Orthorhombic IrCo6 from first principles

IrCo6 was built from RuCo6 (Cmcm; itself made from RuAl6 by substitution) by replacing Ru by Ir.

How was it computed?
We optimised the atoms and lattice with plane-wave PBEsol in VASP, keeping the symmetry. We then ran r2SCAN (VASP) on the result. For comparison we relaxed it with the machine-learned potential PET-OMat-S.

Computing times, on virtual CPUs of a shared server
Method | k-points | One run
PBEsol (VASP) | 7×7×4 | 2.4 min on 12 CPUs
r2SCAN (VASP) | 7×7×4 | 7.5 min on 12 CPUs
PET-OMat-S | n/a | under 1 s on 1 CPU
One run is the wall time to compute the 14-atom cell from scratch, at fixed geometry with those k-points, plus any analysis of its bands, orbitals and charges, which differs between methods.

A machine-learned potential finds that this structure, once disturbed, distorts and gains at least 212 meV per atom. The density of states is a broadened average over interpolated bands, and can be 20% or more from the value at the Fermi level itself. The spins were started parallel, and another order may lie lower.

What does the calculation predict?
Method | Formation energy (eV/atom) | Spin moment per atom (μB) | Volume per atom (Å³) | Density of states within 0.4 eV of E_F (states/eV per atom)
PBEsol | 0.293 | 1.48 | 11.73 | 1.32
PET-OMat-S | 0.242 | n/a | 12.28 | n/a
r2SCAN | n/a | 1.72 | n/a | 0.86

It has no band gap in PBEsol, and the states at the Fermi level are mainly Co d.

What is known of its stability?
At 0 K, PET-OMat-S finds it unstable, with imaginary vibration at the zone centre (down to 78i cm⁻¹). In PBEsol it is unstable against its elements.

Where are the atoms?
The crystal is orthorhombic (Cmcm). Its primitive cell in extended XYZ format, in Å:
14
Lattice="3.5708 -2.873 0 3.5708 2.873 0 0 0 8.0039" pbc="T T T"
Co 2.12 0 0
Co 5.022 0 4.002
Co 5.022 0 0
Co 2.12 0 4.002
Co 3.571 -1.93 0.694
Co 3.571 1.93 4.696
Co 3.571 -1.93 3.308
Co 3.571 1.93 7.309
Co 5.899 -0.769 2.001
Co 1.242 0.769 6.003
Co 1.242 -0.769 2.001
Co 5.899 0.769 6.003
Ir 3.571 0.112 2.001
Ir 3.571 -0.112 6.003